Relaxed structures: TaSe2

In TaSe2, one Se atom in 24 (site 3 of 4) was replaced by As, Sb or Bi. All runs used one cell of 36 atoms, in which the atoms and the lattice relaxed.

As substituting for Se (site 3 of 4) in TaSe2 (P-6m2), 1 in 24, relaxed in r2SCAN+D3(BJ):
{"group": "P31m", "cell": {"a": 5.976, "c": 25.456}, "sites": [["As", "1a", 0, 0, 0.8171], ["Se", "1a", 0, 0, 0.1827], ["Se", "1a", 0, 0, 0.313], ["Se", "1a", 0, 0, 0.6881], ["Se", "2b", "1/3", "2/3", 0.1826], ["Se", "2b", "1/3", "2/3", 0.313], ["Se", "2b", "1/3", "2/3", 0.6882], ["Se", "2b", "1/3", "2/3", 0.819], ["Se", "3c", 0, 0.3327, 0.4355], ["Se", "3c", 0, 0.3327, 0.566], ["Se", "3c", 0, 0.6681, 0.0628], ["Se", "3c", 0, 0.6694, 0.9326], ["Ta", "3c", 0, 0.3333, 0.2477], ["Ta", "3c", 0, 0.3344, 0.7546], ["Ta", "3c", 0, 0.336, 0.9977], ["Ta", "3c", 0, 0.6652, 0.5009]]}

As substituting for Se (site 3 of 4) in TaSe2 (P-6m2), 1 in 24, relaxed in rVV10:
{"group": "P31m", "cell": {"a": 6.066, "c": 25.552}, "sites": [["As", "1a", 0, 0, 0.8172], ["Se", "1a", 0, 0, 0.1819], ["Se", "1a", 0, 0, 0.3142], ["Se", "1a", 0, 0, 0.6868], ["Se", "2b", "1/3", "2/3", 0.1819], ["Se", "2b", "1/3", "2/3", 0.3142], ["Se", "2b", "1/3", "2/3", 0.6865], ["Se", "2b", "1/3", "2/3", 0.8195], ["Se", "3c", 0, 0.333, 0.5669], ["Se", "3c", 0, 0.3331, 0.4344], ["Se", "3c", 0, 0.6676, 0.0643], ["Se", "3c", 0, 0.6692, 0.9321], ["Ta", "3c", 0, 0.3333, 0.2479], ["Ta", "3c", 0, 0.335, 0.9982], ["Ta", "3c", 0, 0.3357, 0.754], ["Ta", "3c", 0, 0.6661, 0.5007]]}

Sb substituting for Se (site 3 of 4) in TaSe2 (P-6m2), 1 in 24, relaxed in r2SCAN+D3(BJ):
{"group": "P31m", "cell": {"a": 5.982, "c": 25.512}, "sites": [["Sb", "1a", 0, 0, 0.8282], ["Se", "1a", 0, 0, 0.1832], ["Se", "1a", 0, 0, 0.3131], ["Se", "1a", 0, 0, 0.6894], ["Se", "2b", "1/3", "2/3", 0.1831], ["Se", "2b", "1/3", "2/3", 0.313], ["Se", "2b", "1/3", "2/3", 0.6863], ["Se", "2b", "1/3", "2/3", 0.8173], ["Se", "3c", 0, 0.3322, 0.5653], ["Se", "3c", 0, 0.3324, 0.4353], ["Se", "3c", 0, 0.6695, 0.0632], ["Se", "3c", 0, 0.6707, 0.9334], ["Ta", "3c", 0, 0.3333, 0.2479], ["Ta", "3c", 0, 0.3381, 0.998], ["Ta", "3c", 0, 0.3387, 0.7523], ["Ta", "3c", 0, 0.6646, 0.5003]]}

Sb substituting for Se (site 3 of 4) in TaSe2 (P-6m2), 1 in 24, relaxed in rVV10:
{"group": "P31m", "cell": {"a": 6.068, "c": 25.733}, "sites": [["Sb", "1a", 0, 0, 0.8279], ["Se", "1a", 0, 0, 0.183], ["Se", "1a", 0, 0, 0.3144], ["Se", "1a", 0, 0, 0.6869], ["Se", "2b", "1/3", "2/3", 0.183], ["Se", "2b", "1/3", "2/3", 0.3143], ["Se", "2b", "1/3", "2/3", 0.6837], ["Se", "2b", "1/3", "2/3", 0.8163], ["Se", "3c", 0, 0.3328, 0.5653], ["Se", "3c", 0, 0.333, 0.4338], ["Se", "3c", 0, 0.668, 0.0658], ["Se", "3c", 0, 0.6686, 0.9345], ["Ta", "3c", 0, 0.3333, 0.2485], ["Ta", "3c", 0, 0.3353, 0], ["Ta", "3c", 0, 0.3387, 0.7503], ["Ta", "3c", 0, 0.666, 0.4995]]}

Bi substituting for Se (site 3 of 4) in TaSe2 (P-6m2), 1 in 24, relaxed in r2SCAN+D3(BJ):
{"group": "P31m", "cell": {"a": 5.958, "c": 25.943}, "sites": [["Bi", "1a", 0, 0, 0.8322], ["Se", "1a", 0, 0, 0.1859], ["Se", "1a", 0, 0, 0.314], ["Se", "1a", 0, 0, 0.6838], ["Se", "2b", "1/3", "2/3", 0.1859], ["Se", "2b", "1/3", "2/3", 0.314], ["Se", "2b", "1/3", "2/3", 0.681], ["Se", "2b", "1/3", "2/3", 0.8105], ["Se", "3c", 0, 0.3328, 0.5619], ["Se", "3c", 0, 0.333, 0.4337], ["Se", "3c", 0, 0.6641, 0.9401], ["Se", "3c", 0, 0.665, 0.0681], ["Ta", "3c", 0, 0.3288, 0.0042], ["Ta", "3c", 0, 0.3333, 0.2498], ["Ta", "3c", 0, 0.3352, 0.745], ["Ta", "3c", 0, 0.6659, 0.4977]]}

Bi substituting for Se (site 3 of 4) in TaSe2 (P-6m2), 1 in 24, relaxed in rVV10:
{"group": "P31m", "cell": {"a": 6.042, "c": 26.177}, "sites": [["Bi", "1a", 0, 0, 0.8331], ["Se", "1a", 0, 0, 0.1853], ["Se", "1a", 0, 0, 0.3148], ["Se", "1a", 0, 0, 0.6828], ["Se", "2b", "1/3", "2/3", 0.1853], ["Se", "2b", "1/3", "2/3", 0.3148], ["Se", "2b", "1/3", "2/3", 0.6799], ["Se", "2b", "1/3", "2/3", 0.8111], ["Se", "3c", 0, 0.333, 0.5625], ["Se", "3c", 0, 0.3332, 0.4329], ["Se", "3c", 0, 0.6645, 0.9397], ["Se", "3c", 0, 0.6657, 0.0692], ["Ta", "3c", 0, 0.33, 0.0045], ["Ta", "3c", 0, 0.3333, 0.2498], ["Ta", "3c", 0, 0.336, 0.7446], ["Ta", "3c", 0, 0.6663, 0.4975]]}
